Relaxed structures: CuCd2InSe4

One point defect at a time was put into CuCd2InSe4: Cu-on-Cd antisite (site 1 of 2); Cd-on-In antisite. The perfect cell has 32 atoms. Its lattice was held, and the atoms relaxed.

CuCd2InSe4 (Cm), relaxed in r2SCAN+D3(BJ)-ATM:
{"group": "Cm", "cell": {"a": 15.604, "b": 4.201, "c": 7.255, "beta": 117.69}, "sites": [["Cd", "2a", 0.2462, 0.5, 0.0734], ["Cd", "2a", 0.2488, 0, 0.6058], ["Cu", "2a", 0.0021, 0, 0.9978], ["In", "2a", 0.0016, 0.5, 0.5244], ["Se", "2a", 0.056, 0, 0.3793], ["Se", "2a", 0.0566, 0.5, 0.9205], ["Se", "2a", 0.3131, 0, 0.3241], ["Se", "2a", 0.3265, 0.5, 0.8318]]}

A neutral Cu-on-Cd antisite (site 1 of 2) in CuCd2InSe4 (Cm), 32-atom cell, relaxed in r2SCAN:
32
Lattice="3.4075 -4.2201 -6.4472 3.4075 4.2201 -6.4472 12.2648 4.2201 6.4802" pbc="T T T"
In 5.081 -2.11 -9.488
In 5.043 2.11 -9.538
Cd 8.765 -0.045 -9.163
Se 7.374 2.11 -8.386
Cu 3.557 -0.028 -6.465
Cu 11.205 2.11 -6.487
Cu 6.993 -2.11 -5.768
Cd 6.881 2.11 -5.752
Cd 14.801 4.224 -5.735
Se 5.646 -0.16 -5.301
Se 13.341 2.11 -5.274
Se 5.646 4.38 -5.301
Se 9.409 2.11 -4.72
Se 17.298 4.211 -4.677
In 9.408 -0.036 -3.128
In 9.408 4.256 -3.128
Cd 5.358 0.045 -2.716
Cd 13.202 2.11 -2.681
Cd 13.254 6.33 -2.635
Se 11.764 -0.009 -1.94
Se 11.764 4.229 -1.94
Se 3.949 2.11 -1.773
Se 7.597 0.01 -1.247
Se 15.432 2.11 -1.224
Se 7.597 4.21 -1.247
Se 15.489 6.33 -1.176
Cu 0.15 0.028 -0.018
Cu 7.764 2.11 0.028
Cd 11.394 4.216 0.712
Se 9.929 2.11 1.208
Se 5.861 2.11 1.655
Se 13.89 4.23 1.77

A neutral Cu-on-Cd antisite (site 1 of 2) in CuCd2InSe4 (Cm), 32-atom cell, relaxed in PBEsol:
32
Lattice="3.3808 -4.1863 -6.3894 3.3808 4.1863 -6.3894 12.1635 4.1863 6.4194" pbc="T T T"
In 5.002 2.093 -9.456
In 5.038 -2.093 -9.408
Cd 8.705 -0.046 -9.082
Se 7.334 2.093 -8.308
Cu 3.495 -0.027 -6.382
Cu 11.105 2.093 -6.421
Cu 6.937 -2.093 -5.73
Cd 6.833 2.093 -5.699
Cd 14.686 4.192 -5.686
Se 5.595 -0.164 -5.265
Se 5.595 4.351 -5.265
Se 13.224 2.093 -5.24
Se 9.34 2.093 -4.705
Se 17.171 4.177 -4.672
In 9.333 -0.037 -3.102
In 9.333 4.224 -3.102
Cd 5.324 0.046 -2.693
Cd 13.105 2.093 -2.66
Cd 13.16 6.279 -2.614
Se 11.685 -0.01 -1.922
Se 11.685 4.196 -1.922
Se 3.93 2.093 -1.743
Se 7.529 0.011 -1.212
Se 15.301 2.093 -1.191
Se 7.529 4.175 -1.212
Se 15.36 6.279 -1.142
Cu 0.114 0.027 0.008
Cu 7.688 2.093 0.036
Cd 11.306 4.181 0.704
Se 9.834 2.093 1.185
Se 5.799 2.093 1.606
Se 13.791 4.196 1.718

A neutral Cu-on-Cd antisite (site 1 of 2) in CuCd2InSe4 (Cm), 32-atom cell, relaxed in r2SCAN+D3(BJ)-ATM:
32
Lattice="3.3903 -4.2013 -6.4136 3.3903 4.2013 -6.4136 12.2173 4.2013 6.454" pbc="T T T"
In 5.018 2.101 -9.487
In 5.054 -2.101 -9.438
Cd 8.727 -0.046 -9.115
Se 7.343 2.101 -8.339
Cu 11.15 2.101 -6.45
Cu 3.53 -0.028 -6.426
Cu 6.969 -2.101 -5.734
Cd 6.851 2.101 -5.714
Cd 14.743 4.206 -5.697
Se 5.619 -0.162 -5.276
Se 13.281 2.101 -5.25
Se 5.619 4.363 -5.276
Se 9.369 2.101 -4.696
Se 17.229 4.192 -4.65
In 9.367 -0.036 -3.107
In 9.367 4.238 -3.107
Cd 5.337 0.046 -2.702
Cd 13.148 2.101 -2.666
Cd 13.203 6.302 -2.616
Se 11.715 -0.009 -1.926
Se 11.715 4.211 -1.926
Se 3.932 2.101 -1.76
Se 7.562 0.011 -1.234
Se 15.362 2.101 -1.207
Se 7.562 4.19 -1.234
Se 15.422 6.302 -1.157
Cu 0.14 0.028 -0.012
Cu 7.729 2.101 0.033
Cd 11.353 4.197 0.717
Se 9.886 2.101 1.202
Se 5.838 2.101 1.646
Se 13.839 4.211 1.763

A neutral Cd-on-In antisite in CuCd2InSe4 (Cm), 32-atom cell, relaxed in r2SCAN:
32
Lattice="3.4075 -4.2201 -6.4472 3.4075 4.2201 -6.4472 12.2648 4.2201 6.4802" pbc="T T T"
Cd 8.833 0 -9.103
Se 7.359 2.11 -8.388
Cu 11.208 2.093 -6.455
Cd 14.772 4.22 -5.76
Cd 6.988 -2.101 -5.736
Cd 6.988 2.101 -5.736
Se 5.51 0 -5.265
Se 13.344 2.103 -5.254
Se 5.53 4.22 -5.259
Se 9.436 2.102 -4.723
Se 17.265 4.22 -4.697
In 9.465 0 -3.152
In 17.293 2.107 -3.065
Cd 9.447 4.22 -3.07
In 17.293 6.333 -3.065
Cd 5.407 0 -2.667
Cd 13.218 2.132 -2.654
Cd 13.218 6.308 -2.654
Se 11.793 0 -1.939
Se 3.951 2.111 -1.941
Se 11.826 4.22 -1.915
Se 7.646 0 -1.245
Se 15.461 2.103 -1.219
Se 7.598 4.22 -1.209
Se 15.461 6.337 -1.219
Cu 0.029 0 -0.024
Cu 7.8 2.127 -0.008
Cu 15.683 4.22 -0.009
Cd 11.39 4.22 0.669
Se 9.937 2.117 1.193
Se 6.028 2.118 1.725
Se 13.868 4.22 1.755

A neutral Cd-on-In antisite in CuCd2InSe4 (Cm), 32-atom cell, relaxed in PBEsol:
32
Lattice="3.3808 -4.1863 -6.3894 3.3808 4.1863 -6.3894 12.1635 4.1863 6.4194" pbc="T T T"
Cd 8.769 0 -9.028
Se 7.316 2.092 -8.31
Cu 11.113 2.08 -6.393
Cd 6.937 -2.085 -5.685
Cd 6.937 2.085 -5.685
Cd 14.658 4.186 -5.707
Se 5.46 0 -5.229
Se 13.225 2.086 -5.219
Se 5.477 4.186 -5.225
Se 9.368 2.097 -4.694
Se 17.133 4.186 -4.683
In 9.384 0 -3.121
In 17.147 2.09 -3.04
Cd 9.364 4.186 -3.043
In 17.147 6.282 -3.04
Cd 5.369 0 -2.647
Cd 13.117 2.116 -2.635
Cd 13.117 6.256 -2.635
Se 11.712 0 -1.92
Se 3.935 2.095 -1.921
Se 11.728 4.186 -1.904
Se 7.575 0 -1.211
Se 15.324 2.087 -1.187
Se 7.537 4.186 -1.186
Se 15.324 6.285 -1.187
Cu 0.014 0 -0.016
Cu 7.732 2.107 -0.003
Cu 15.544 4.186 -0.002
Cd 11.302 4.186 0.663
Se 9.844 2.1 1.17
Se 5.987 2.089 1.695
Se 13.762 4.186 1.71

A neutral Cd-on-In antisite in CuCd2InSe4 (Cm), 32-atom cell, relaxed in r2SCAN+D3(BJ)-ATM:
32
Lattice="3.3903 -4.2013 -6.4136 3.3903 4.2013 -6.4136 12.2173 4.2013 6.454" pbc="T T T"
Cd 8.794 0 -9.056
Se 7.325 2.1 -8.343
Cu 11.157 2.086 -6.419
Cd 6.961 -2.092 -5.701
Cd 6.961 2.092 -5.701
Cd 14.713 4.201 -5.721
Se 5.483 0 -5.241
Se 13.284 2.094 -5.227
Se 5.502 4.201 -5.235
Se 9.398 2.096 -4.695
Se 17.194 4.201 -4.667
In 9.424 0 -3.131
In 17.218 2.097 -3.04
Cd 9.405 4.201 -3.047
In 17.218 6.305 -3.04
Cd 5.386 0 -2.652
Cd 13.164 2.122 -2.637
Cd 13.164 6.28 -2.637
Se 11.745 0 -1.924
Se 3.935 2.101 -1.93
Se 11.775 4.201 -1.901
Se 7.611 0 -1.232
Se 15.392 2.094 -1.202
Se 7.563 4.201 -1.195
Se 15.392 6.309 -1.202
Cu 0.025 0 -0.024
Cu 7.767 2.115 -0.005
Cu 15.615 4.201 -0.003
Cd 11.349 4.201 0.675
Se 9.894 2.107 1.187
Se 6.007 2.106 1.719
Se 13.814 4.201 1.75
